Relaxed structures: InGaAlSb3

In InGaAlSb3, one Al atom in 4 (site 2 of 2) was replaced by Zn, Cd or Pb. All runs used one cell of 24 atoms, in which the atoms and the lattice relaxed.

InGaAlSb3 (Pm), relaxed in r2SCAN:
{"group": "Pm", "cell": {"a": 7.701, "b": 4.447, "c": 10.903, "beta": 90.01}, "sites": [["Al", "1a", 0.3329, 0, 0.6615], ["Al", "1b", 0.1658, 0.5, 0.338], ["Ga", "1a", 0.6675, 0, 0.3389], ["Ga", "1b", 0.8333, 0.5, 0.6605], ["In", "1a", 0.9995, 0, 0.0007], ["In", "1b", 0.5006, 0.5, 0.0025], ["Sb", "1a", 0.3339, 0, 0.9054], ["Sb", "1a", 0.6674, 0, 0.5832], ["Sb", "1a", 0.999, 0, 0.2602], ["Sb", "1b", 0.1658, 0.5, 0.5836], ["Sb", "1b", 0.5011, 0.5, 0.2618], ["Sb", "1b", 0.833, 0.5, 0.9037]]}

InGaAlSb3 (Pm), relaxed in PBEsol:
{"group": "Pm", "cell": {"a": 7.672, "b": 4.429, "c": 10.846, "beta": 90.01}, "sites": [["Al", "1a", 0.333, 0, 0.6613], ["Al", "1b", 0.1661, 0.5, 0.3376], ["Ga", "1a", 0.6674, 0, 0.3387], ["Ga", "1b", 0.8332, 0.5, 0.6604], ["In", "1a", 0.9994, 0, 0.0008], ["In", "1b", 0.5007, 0.5, 0.0026], ["Sb", "1a", 0.3338, 0, 0.9058], ["Sb", "1a", 0.6676, 0, 0.5833], ["Sb", "1a", 0.9988, 0, 0.2602], ["Sb", "1b", 0.1655, 0.5, 0.5836], ["Sb", "1b", 0.5016, 0.5, 0.2619], ["Sb", "1b", 0.8329, 0.5, 0.9039]]}

InGaAlSb3 (Pm), relaxed in r2SCAN+rVV10:
{"group": "Pm", "cell": {"a": 7.667, "b": 4.427, "c": 10.857, "beta": 90.01}, "sites": [["Al", "1a", 0.1657, 0, 0.338], ["Al", "1b", 0.333, 0.5, 0.6614], ["Ga", "1a", 0.8331, 0, 0.6604], ["Ga", "1b", 0.6676, 0.5, 0.3388], ["In", "1a", 0.5007, 0, 0.003], ["In", "1b", 0.9996, 0.5, 0.0006], ["Sb", "1a", 0.1656, 0, 0.5837], ["Sb", "1a", 0.5013, 0, 0.2621], ["Sb", "1a", 0.8328, 0, 0.9035], ["Sb", "1b", 0.3342, 0.5, 0.9055], ["Sb", "1b", 0.6677, 0.5, 0.5831], ["Sb", "1b", 0.9989, 0.5, 0.26]]}

InGaAlSb3 (Pm), relaxed in HSE06:
{"group": "Pm", "cell": {"a": 7.694, "b": 4.442, "c": 10.908, "beta": 90.01}, "sites": [["Al", "1a", 0.166, 0, 0.6618], ["Al", "1b", 0.333, 0.5, 0.3384], ["Ga", "1a", 0.8333, 0, 0.3391], ["Ga", "1b", 0.6672, 0.5, 0.6613], ["In", "1a", 0.5005, 0, 0.9979], ["In", "1b", 0.9999, 0.5, 0.9991], ["Sb", "1a", 0.1661, 0, 0.4165], ["Sb", "1a", 0.5006, 0, 0.7389], ["Sb", "1a", 0.8331, 0, 0.0956], ["Sb", "1b", 0.3338, 0.5, 0.0946], ["Sb", "1b", 0.667, 0.5, 0.4168], ["Sb", "1b", 0.9994, 0.5, 0.74]]}

Zn substituting for Al (site 2 of 2) in InGaAlSb3 (Pm), 1 in 4, relaxed in r2SCAN:
24
Lattice="-7.6524 -4.4229 -0.0015 7.6524 -4.4229 0.0015 0.0021 4.4229 10.9487" pbc="T T T"
In 0.013 -4.436 0.068
In -3.843 -2.211 0.101
In 3.82 -2.211 0.059
In 0.013 0.013 0.068
Sb -0.012 -4.388 2.865
Sb -3.787 -2.211 2.894
Sb 3.813 -2.211 2.878
Sb -0.012 -0.035 2.865
Al -1.24 -6.634 3.674
Ga 2.528 -4.454 3.686
Ga -5.124 -4.392 3.684
Zn -1.26 -2.211 3.719
Sb -1.275 -2.211 6.347
Sb 2.549 -4.419 6.36
Sb 6.38 -2.211 6.366
Sb 2.549 -0.004 6.36
Al -2.535 -4.407 7.24
Ga -6.375 -2.211 7.213
Ga 1.251 -2.211 7.209
Al -2.535 -0.016 7.24
Sb 1.288 -2.211 9.857
Sb -2.552 0.012 9.905
Sb 5.1 -0.012 9.906
Sb 1.269 2.211 9.871

Zn substituting for Al (site 2 of 2) in InGaAlSb3 (Pm), 1 in 4, relaxed in PBEsol:
24
Lattice="-7.6155 -4.4011 -0.0017 7.6155 -4.4011 0.0017 0.0024 4.4011 10.898" pbc="T T T"
In 0.013 -4.414 0.071
In -3.827 -2.201 0.107
In 3.802 -2.201 0.066
In 0.013 0.013 0.071
Sb -0.016 -4.357 2.854
Sb -3.76 -2.201 2.886
Sb 3.791 -2.201 2.869
Sb -0.016 -0.044 2.854
Al -1.233 -6.602 3.652
Ga -5.101 -4.368 3.663
Ga 2.515 -4.434 3.665
Zn -1.254 -2.201 3.697
Sb 2.537 -4.396 6.328
Sb -1.265 -2.201 6.307
Sb 6.351 -2.201 6.335
Sb 2.537 -0.005 6.328
Al -2.522 -4.384 7.205
Ga -6.342 -2.201 7.178
Ga 1.246 -2.201 7.173
Al -2.522 -0.017 7.205
Sb 1.282 -2.201 9.812
Sb 1.265 2.201 9.826
Sb -2.54 0.013 9.862
Sb 5.075 -0.013 9.864

Zn substituting for Al (site 2 of 2) in InGaAlSb3 (Pm), 1 in 4, relaxed in r2SCAN+rVV10:
24
Lattice="-7.6155 -4.4011 -0.0013 7.6155 -4.4011 0.0013 0.0019 4.4011 10.9051" pbc="T T T"
In 0.014 -4.414 0.07
In -3.827 -2.201 0.107
In 3.8 -2.201 0.065
In 0.014 0.013 0.07
Sb -0.012 -4.363 2.854
Sb -3.767 -2.201 2.886
Sb 3.792 -2.201 2.87
Sb -0.012 -0.038 2.854
Al -1.234 -6.602 3.658
Ga -5.1 -4.37 3.669
Ga 2.515 -4.432 3.671
Zn -1.254 -2.201 3.701
Sb 2.537 -4.397 6.334
Sb -1.267 -2.201 6.317
Sb 6.35 -2.201 6.34
Sb 2.537 -0.004 6.334
Al -2.522 -4.385 7.211
Ga -6.344 -2.201 7.182
Ga 1.246 -2.201 7.177
Al -2.522 -0.016 7.211
Sb 1.281 -2.201 9.814
Sb 1.264 2.201 9.828
Sb -2.541 0.013 9.867
Sb 5.075 -0.013 9.868

Zn substituting for Al (site 2 of 2) in InGaAlSb3 (Pm), 1 in 4, relaxed in HSE06:
24
Lattice="-7.6597 -4.4311 0.0059 7.6597 -4.4311 -0.0059 -0.0085 4.4311 10.9247" pbc="T T T"
In 0.017 -4.445 0.062
In -3.842 -2.216 0.094
In 3.83 -2.216 0.052
In 0.017 0.014 0.062
Sb -0.018 -4.404 2.861
Sb -3.802 -2.216 2.89
Sb 3.814 -2.216 2.87
Sb -0.018 -0.027 2.861
Al -1.245 -6.647 3.664
Ga 2.526 -4.464 3.665
Ga -5.134 -4.398 3.671
Zn -1.265 -2.216 3.698
Sb 2.549 -4.428 6.349
Sb -1.284 -2.216 6.349
Sb 2.549 -0.003 6.349
Sb 6.378 -2.216 6.351
Al -2.543 -4.417 7.224
Ga -6.386 -2.216 7.203
Ga 1.25 -2.216 7.187
Al -2.543 -0.015 7.224
Sb 1.274 -2.216 9.844
Sb -2.568 0.011 9.892
Sb 5.092 -0.011 9.887
Sb 1.258 2.216 9.861

Cd substituting for Al (site 2 of 2) in InGaAlSb3 (Pm), 1 in 4, relaxed in r2SCAN:
24
Lattice="-7.7047 -4.4498 0.01 7.7047 -4.4498 -0.01 -0.0141 4.4498 10.9961" pbc="T T T"
In 0.023 -8.875 0.014
In 0.023 -4.474 0.014
In 3.847 -2.225 0.041
In -3.88 -2.225 0.104
Sb 0.035 -4.505 2.814
Sb 0.035 0.055 2.814
Sb -3.917 -2.225 2.885
Sb 3.832 -2.225 2.876
Al -1.264 -6.675 3.698
Ga 2.544 -4.47 3.707
Cd -1.26 -2.225 3.747
Ga 2.544 0.02 3.707
Sb 2.554 -4.449 6.385
Sb 6.411 -2.225 6.39
Sb 2.554 -0.001 6.385
Sb -1.304 -2.225 6.52
Ga 1.27 -2.225 7.238
Al -2.575 -4.452 7.308
Ga -6.433 -2.225 7.254
Al -2.575 0.002 7.308
Sb 1.299 -2.225 9.876
Sb 1.27 2.225 9.912
Sb -2.595 0.022 9.979
Sb 5.11 -0.022 9.969

Cd substituting for Al (site 2 of 2) in InGaAlSb3 (Pm), 1 in 4, relaxed in PBEsol:
24
Lattice="-7.6668 -4.4284 0.012 7.6668 -4.4284 -0.012 -0.017 4.4284 10.9413" pbc="T T T"
In 0.023 -8.83 0.016
In 0.023 -4.455 0.016
In 3.827 -2.214 0.043
In -3.86 -2.214 0.115
Sb 0.028 -4.472 2.802
Sb 0.028 0.043 2.802
Sb -3.888 -2.214 2.883
Sb 3.81 -2.214 2.861
Al -1.258 -6.643 3.674
Ga 2.529 -4.448 3.683
Cd -1.254 -2.214 3.732
Ga 2.529 0.02 3.683
Sb 2.539 -4.428 6.35
Sb 6.38 -2.214 6.354
Sb 2.539 -0.001 6.35
Sb -1.297 -2.214 6.482
Ga -6.4 -2.214 7.218
Ga 1.266 -2.214 7.198
Al -2.565 -4.433 7.27
Al -2.565 0.004 7.27
Sb 1.293 -2.214 9.827
Sb -2.587 0.024 9.932
Sb 5.08 -0.024 9.92
Sb 1.259 2.214 9.863

Cd substituting for Al (site 2 of 2) in InGaAlSb3 (Pm), 1 in 4, relaxed in r2SCAN+rVV10:
24
Lattice="-7.6673 -4.4278 0.0098 7.6673 -4.4278 -0.0098 -0.0139 4.4278 10.95" pbc="T T T"
In 0.024 -8.83 0.015
In 0.024 -4.453 0.015
In 3.827 -2.214 0.045
In -3.862 -2.214 0.112
Sb 0.035 -4.48 2.801
Sb 0.035 0.052 2.801
Sb -3.895 -2.214 2.879
Sb 3.811 -2.214 2.865
Al -1.259 -6.642 3.68
Ga 2.531 -4.446 3.691
Cd -1.252 -2.214 3.733
Ga 2.531 0.019 3.691
Sb 2.541 -4.427 6.357
Sb 6.381 -2.214 6.362
Sb 2.541 -0.001 6.357
Sb -1.295 -2.214 6.493
Ga -6.401 -2.214 7.221
Ga 1.266 -2.214 7.203
Al -2.564 -4.432 7.277
Al -2.564 0.004 7.277
Sb 1.296 -2.214 9.831
Sb -2.583 0.023 9.939
Sb 5.084 -0.023 9.929
Sb 1.264 2.214 9.866

Pb substituting for Al (site 2 of 2) in InGaAlSb3 (Pm), 1 in 4, relaxed in r2SCAN:
24
Lattice="-7.7994 -4.5077 -0.0011 7.7994 -4.5077 0.0011 0.0015 4.5077 10.9645" pbc="T T T"
In 3.886 -2.254 0.034
Sb 0.115 -4.698 2.778
Sb -4.103 -2.254 2.809
Sb 0.115 0.19 2.778
Sb 3.884 -2.254 2.883
Ga 2.612 -4.498 3.747
Pb -1.286 -2.254 3.652
Al 6.477 -2.254 3.735
Ga 2.612 -0.01 3.747
Sb 2.597 -4.519 6.418
Sb 6.499 -2.254 6.426
Sb 2.597 0.011 6.418
Sb -1.3 -2.254 6.588
Ga -6.503 -2.254 7.235
Ga 1.332 -2.254 7.202
Al -2.613 0.02 7.29
Al 5.186 -0.02 7.291
Sb 1.319 -2.254 9.847
Sb 1.305 2.254 9.916
Sb -2.611 0.002 9.966
Sb 5.188 -0.002 9.967
In 0.021 -4.483 10.909
In 0.021 -0.025 10.909
In 3.871 -2.254 10.963

Pb substituting for Al (site 2 of 2) in InGaAlSb3 (Pm), 1 in 4, relaxed in PBEsol:
24
Lattice="-7.7661 -4.4868 -0.0008 7.7661 -4.4868 0.0008 0.0011 4.4868 10.9111" pbc="T T T"
In 3.872 -2.243 0.035
Sb 0.116 -4.668 2.768
Sb -4.107 -2.243 2.788
Sb 0.116 0.181 2.768
Sb 3.871 -2.243 2.866
Pb -1.302 -2.243 3.626
Ga 2.605 -4.467 3.732
Al 6.448 -2.243 3.719
Ga 2.605 -0.02 3.732
Sb 2.587 -4.499 6.391
Sb 6.478 -2.243 6.399
Sb 2.587 0.012 6.391
Sb -1.29 -2.243 6.547
Ga -6.471 -2.243 7.202
Ga 1.329 -2.243 7.162
Al -2.6 0.021 7.25
Al 5.166 -0.021 7.25
Sb 1.306 -2.243 9.801
Sb -2.598 0 9.918
Sb 5.168 0 9.919
Sb 1.302 2.243 9.871
In 0.021 -4.466 10.861
In 3.852 -2.243 10.901
In 0.021 -0.021 10.861

Pb substituting for Al (site 2 of 2) in InGaAlSb3 (Pm), 1 in 4, relaxed in r2SCAN+rVV10:
24
Lattice="-7.7622 -4.4874 -0.0015 7.7622 -4.4874 0.0015 0.0021 4.4874 10.9085" pbc="T T T"
In 3.85 -6.731 0.003
In 3.865 -2.244 0.038
Sb 0.117 -4.681 2.763
Sb -4.082 -2.244 2.798
Sb 0.117 0.194 2.763
Sb 3.861 -2.244 2.871
Pb -1.274 -2.244 3.626
Ga 2.601 -4.477 3.729
Al 6.441 -2.244 3.717
Ga 2.601 -0.01 3.729
Sb 2.583 -4.499 6.386
Sb 6.468 -2.244 6.396
Sb 2.583 0.012 6.386
Sb -1.293 -2.244 6.55
Ga -6.472 -2.244 7.196
Ga 1.326 -2.244 7.158
Al -2.601 0.02 7.252
Al 5.161 -0.02 7.253
Sb 1.314 -2.244 9.792
Sb -2.599 0.001 9.918
Sb 5.163 -0.001 9.92
Sb 1.298 2.244 9.864
In 0.023 -4.462 10.854
In 0.023 -0.025 10.854
